Crystal record: HfZr2AlN4 (I-4m2)

HfZr2AlN4 was modelled from HfZr2TiN4 (I-4m2; itself made from HfN by substitution) by replacing Ti by Al.

Method
The geometry is from PBEsol (420 eV cutoff) under symmetry constraints. Values from the machine-learned potential SevenNet-l3i5 follow a separate relaxation.

Computing times, on virtual CPUs of a shared Intel Xeon (Granite Rapids) server
Method | k-points | One run
PBEsol | 11×11×11 | 1.8 min on 1 CPU
SevenNet-l3i5 | n/a | under 1 s on 1 CPU
One run is the wall time to compute the 8-atom cell from scratch, at fixed geometry with those k-points, plus any analysis of its bands, orbitals and charges, which differs between methods.

The resistivity is only the part that phonons cause in a perfect, ordered crystal, by the Boltzmann equation with harmonic phonons and no thermal expansion. In tests, half of 39 compounds measured 1.2 to 2 times PBEsol's, in part from their defects. A third measured more, carbides often several times as much, and a few somewhat less. Spin-orbit coupling is left out, and can matter with Hf: in tests with Ta, W, Re, Ir and Pt, leaving it out put the resistivity 4 to 36% low. The mean over directions is the inverse of the mean conductivity, and is near a polycrystal's value.

Properties
Formation energy (eV/atom): PBEsol gives −1.632, SevenNet-l3i5 gives −1.438
Volume per atom (Å³): PBEsol gives 11.05, SevenNet-l3i5 gives 11.50
Resistivity from phonons at 300 K (mean over directions), in μΩ cm: PBEsol gives 15.1
Bulk modulus (GPa): PBEsol gives 263

It has no band gap in PBEsol.

Stability
At 0 K, PBEsol finds no imaginary vibration in a supercell of 216 atoms, though SevenNet-l3i5 finds it unstable, with imaginary vibration at the zone centre (down to 86i cm⁻¹).

Structure
The crystal is tetragonal (I-4m2). Its primitive cell in POSCAR format:
HfZr2AlN4
1.0
-2.2353 2.2353 4.4236
2.2353 -2.2353 4.4236
2.2353 2.2353 -4.4236
N Al Zr Hf
4 1 2 1
Direct
0.2271 0.2271 0
0.9978 0.4978 0.5
0.7729 0.7729 0
0.5022 0.0022 0.5
0 0 0
0.5 0.5 0
0.25 0.75 0.5
0.75 0.25 0.5